Relaxed structures: HfZrGe2O8

A uniaxial stress strained HfZrGe2O8 along [010]. Positive strain is tensile. Indices refer to the conventional cell of the ordered crystal (C2/m). The atoms and the rest of the lattice relaxed, so that the only stress is the imposed one.

HfZrGe2O8 (C2/m), +0.5% uniaxial strain along [010], relaxed in PBE (VASP):
{"group": "C2/m", "cell": {"a": 9.393, "b": 6.194, "c": 4.698, "beta": 91.33}, "sites": [["Ge", "4f", 0.25, 0.25, 0.5], ["Hf", "2a", 0, 0, 0], ["O", "4i", 0.1577, 0.5, 0.6816], ["O", "4i", 0.1578, 0, 0.6867], ["O", "8j", 0.1044, 0.2479, 0.2086], ["Zr", "2b", 0, 0.5, 0]]}

HfZrGe2O8 (C2/m), +1% uniaxial strain along [010], relaxed in PBE (VASP):
{"group": "C2/m", "cell": {"a": 9.379, "b": 6.225, "c": 4.69, "beta": 91.42}, "sites": [["Ge", "4f", 0.25, 0.25, 0.5], ["Hf", "2a", 0, 0, 0], ["O", "4i", 0.1576, 0.5, 0.6817], ["O", "4i", 0.1579, 0, 0.6868], ["O", "8j", 0.1043, 0.2478, 0.2085], ["Zr", "2b", 0, 0.5, 0]]}

HfZrGe2O8 (C2/m), +1.5% uniaxial strain along [010], relaxed in PBE (VASP):
{"group": "C2/m", "cell": {"a": 9.365, "b": 6.256, "c": 4.683, "beta": 91.52}, "sites": [["Ge", "4f", 0.25, 0.25, 0.5], ["Hf", "2a", 0, 0, 0], ["O", "4i", 0.1576, 0.5, 0.6818], ["O", "4i", 0.1579, 0, 0.687], ["O", "8j", 0.1042, 0.2478, 0.2084], ["Zr", "2b", 0, 0.5, 0]]}

HfZrGe2O8 (C2/m), +1.5% uniaxial strain along [010], other dimensions held, relaxed in PBE (VASP):
{"group": "C2/m", "cell": {"a": 9.41, "b": 6.256, "c": 4.705, "beta": 91.24}, "sites": [["Ge", "4f", 0.25, 0.25, 0.5], ["Hf", "2a", 0, 0, 0], ["O", "4i", 0.1578, 0.5, 0.6817], ["O", "4i", 0.158, 0, 0.6868], ["O", "8j", 0.104, 0.2478, 0.2081], ["Zr", "2b", 0, 0.5, 0]]}
